Relaxed structures: ZrTiSe4

A uniaxial stress strained ZrTiSe4 along [010]. Positive strain is tensile. The atoms and the rest of the lattice relaxed, so that the only stress is the imposed one.

ZrTiSe4 (P2/m), relaxed in LDA (our DFT code):
{"group": "P2/m", "cell": {"a": 5.861, "b": 3.568, "c": 6.191, "beta": 90.1}, "sites": [["Se", "2m", 0.2615, 0, 0.3463], ["Se", "2n", 0.271, 0.5, 0.8206], ["Ti", "1f", 0, 0.5, 0.5], ["Zr", "1a", 0, 0, 0]]}

ZrTiSe4 (P2/m), relaxed in vdW-DF3-opt2 (Quantum ESPRESSO):
{"group": "P2/m", "cell": {"a": 6.042, "b": 3.642, "c": 6.314, "beta": 90.07}, "sites": [["Se", "2m", 0.2551, 0, 0.3455], ["Se", "2n", 0.2642, 0.5, 0.8214], ["Ti", "1f", 0, 0.5, 0.5], ["Zr", "1a", 0, 0, 0]]}

ZrTiSe4 (P2/m), relaxed in HSE06+D3(BJ) (our DFT code):
{"group": "P2/m", "cell": {"a": 5.858, "b": 3.608, "c": 6.252, "beta": 90.03}, "sites": [["Se", "2m", 0.2592, 0, 0.346], ["Se", "2n", 0.2687, 0.5, 0.8206], ["Ti", "1f", 0, 0.5, 0.5], ["Zr", "1a", 0, 0, 0]]}

ZrTiSe4 (P2/m), -1% uniaxial strain along [010], relaxed in r2SCAN+D3(BJ) (our DFT code):
{"group": "P2/m", "cell": {"a": 6.101, "b": 3.633, "c": 6.372, "beta": 90.23}, "sites": [["Se", "2m", 0.2492, 0, 0.3454], ["Se", "2n", 0.2579, 0.5, 0.8211], ["Ti", "1f", 0, 0.5, 0.5], ["Zr", "1a", 0, 0, 0]]}

ZrTiSe4 (P2/m), -1% uniaxial strain along [010], relaxed in LDA (our DFT code):
{"group": "P2/m", "cell": {"a": 5.871, "b": 3.532, "c": 6.204, "beta": 90.29}, "sites": [["Se", "2m", 0.2621, 0, 0.3461], ["Se", "2n", 0.2718, 0.5, 0.8203], ["Ti", "1f", 0, 0.5, 0.5], ["Zr", "1a", 0, 0, 0]]}

ZrTiSe4 (P2/m), -1% uniaxial strain along [010], relaxed in vdW-DF3-opt2 (Quantum ESPRESSO):
{"group": "P2/m", "cell": {"a": 6.055, "b": 3.605, "c": 6.327, "beta": 90.29}, "sites": [["Se", "2m", 0.2555, 0, 0.3455], ["Se", "2n", 0.2648, 0.5, 0.8213], ["Ti", "1f", 0, 0.5, 0.5], ["Zr", "1a", 0, 0, 0]]}

ZrTiSe4 (P2/m), -1% uniaxial strain along [010], relaxed in HSE06+D3(BJ) (our DFT code):
{"group": "P2/m", "cell": {"a": 5.867, "b": 3.571, "c": 6.263, "beta": 90.24}, "sites": [["Se", "2m", 0.2598, 0, 0.346], ["Se", "2n", 0.2694, 0.5, 0.8206], ["Ti", "1f", 0, 0.5, 0.5], ["Zr", "1a", 0, 0, 0]]}

ZrTiSe4 (P2/m), -2% uniaxial strain along [010], relaxed in r2SCAN+D3(BJ) (our DFT code):
{"group": "P2/m", "cell": {"a": 6.114, "b": 3.596, "c": 6.385, "beta": 90.41}, "sites": [["Se", "2m", 0.2496, 0, 0.3453], ["Se", "2n", 0.2585, 0.5, 0.8209], ["Ti", "1f", 0, 0.5, 0.5], ["Zr", "1a", 0, 0, 0]]}

ZrTiSe4 (P2/m), -2% uniaxial strain along [010], relaxed in LDA (our DFT code):
{"group": "P2/m", "cell": {"a": 5.882, "b": 3.496, "c": 6.217, "beta": 90.46}, "sites": [["Se", "2m", 0.2627, 0, 0.3458], ["Se", "2n", 0.2726, 0.5, 0.8199], ["Ti", "1f", 0, 0.5, 0.5], ["Zr", "1a", 0, 0, 0]]}

ZrTiSe4 (P2/m), -2% uniaxial strain along [010], relaxed in vdW-DF3-opt2 (Quantum ESPRESSO):
{"group": "P2/m", "cell": {"a": 6.068, "b": 3.569, "c": 6.34, "beta": 90.5}, "sites": [["Se", "2m", 0.2559, 0, 0.3454], ["Se", "2n", 0.2654, 0.5, 0.8212], ["Ti", "1f", 0, 0.5, 0.5], ["Zr", "1a", 0, 0, 0]]}

ZrTiSe4 (P2/m), -2% uniaxial strain along [010], relaxed in HSE06+D3(BJ) (our DFT code):
{"group": "P2/m", "cell": {"a": 5.876, "b": 3.535, "c": 6.274, "beta": 90.42}, "sites": [["Se", "2m", 0.2604, 0, 0.3458], ["Se", "2n", 0.2701, 0.5, 0.8204], ["Ti", "1f", 0, 0.5, 0.5], ["Zr", "1a", 0, 0, 0]]}

ZrTiSe4 (P2/m), -3% uniaxial strain along [010], relaxed in r2SCAN+D3(BJ) (our DFT code):
{"group": "P2/m", "cell": {"a": 6.127, "b": 3.559, "c": 6.397, "beta": 90.62}, "sites": [["Se", "2m", 0.2501, 0, 0.3452], ["Se", "2n", 0.2591, 0.5, 0.8209], ["Ti", "1f", 0, 0.5, 0.5], ["Zr", "1a", 0, 0, 0]]}

ZrTiSe4 (P2/m), -3% uniaxial strain along [010], relaxed in LDA (our DFT code):
{"group": "P2/m", "cell": {"a": 5.893, "b": 3.461, "c": 6.23, "beta": 90.65}, "sites": [["Se", "2m", 0.2632, 0, 0.3456], ["Se", "2n", 0.2733, 0.5, 0.8196], ["Ti", "1f", 0, 0.5, 0.5], ["Zr", "1a", 0, 0, 0]]}

ZrTiSe4 (P2/m), -3% uniaxial strain along [010], relaxed in vdW-DF3-opt2 (Quantum ESPRESSO):
{"group": "P2/m", "cell": {"a": 6.083, "b": 3.532, "c": 6.353, "beta": 90.7}, "sites": [["Se", "2m", 0.2563, 0, 0.3453], ["Se", "2n", 0.266, 0.5, 0.821], ["Ti", "1f", 0, 0.5, 0.5], ["Zr", "1a", 0, 0, 0]]}

ZrTiSe4 (P2/m), -3% uniaxial strain along [010], relaxed in HSE06+D3(BJ) (our DFT code):
{"group": "P2/m", "cell": {"a": 5.887, "b": 3.499, "c": 6.285, "beta": 90.57}, "sites": [["Se", "2m", 0.2609, 0, 0.3455], ["Se", "2n", 0.2708, 0.5, 0.82], ["Ti", "1f", 0, 0.5, 0.5], ["Zr", "1a", 0, 0, 0]]}

ZrTiSe4 (P2/m), -3% uniaxial strain along [010], other dimensions held, relaxed in r2SCAN+D3(BJ) (our DFT code):
{"group": "P2/m", "cell": {"a": 6.089, "b": 3.559, "c": 6.359, "beta": 90.05}, "sites": [["Se", "2m", 0.2521, 0, 0.3434], ["Se", "2n", 0.2612, 0.5, 0.819], ["Ti", "1f", 0, 0.5, 0.5], ["Zr", "1a", 0, 0, 0]]}

ZrTiSe4 (P2/m), -3% uniaxial strain along [010], other dimensions held, relaxed in LDA (our DFT code):
{"group": "P2/m", "cell": {"a": 5.862, "b": 3.461, "c": 6.192, "beta": 90.1}, "sites": [["Se", "2m", 0.265, 0, 0.3439], ["Se", "2n", 0.2752, 0.5, 0.8179], ["Ti", "1f", 0, 0.5, 0.5], ["Zr", "1a", 0, 0, 0]]}

ZrTiSe4 (P2/m), -3% uniaxial strain along [010], other dimensions held, relaxed in vdW-DF3-opt2 (Quantum ESPRESSO):
{"group": "P2/m", "cell": {"a": 6.041, "b": 3.532, "c": 6.314, "beta": 90.07}, "sites": [["Se", "2m", 0.2585, 0, 0.3433], ["Se", "2n", 0.2682, 0.5, 0.819], ["Ti", "1f", 0, 0.5, 0.5], ["Zr", "1a", 0, 0, 0]]}

ZrTiSe4 (P2/m), -3% uniaxial strain along [010], other dimensions held, relaxed in HSE06+D3(BJ) (our DFT code):
{"group": "P2/m", "cell": {"a": 5.86, "b": 3.499, "c": 6.251, "beta": 90.01}, "sites": [["Se", "2m", 0.2625, 0, 0.3437], ["Se", "2n", 0.2723, 0.5, 0.8182], ["Ti", "1f", 0, 0.5, 0.5], ["Zr", "1a", 0, 0, 0]]}
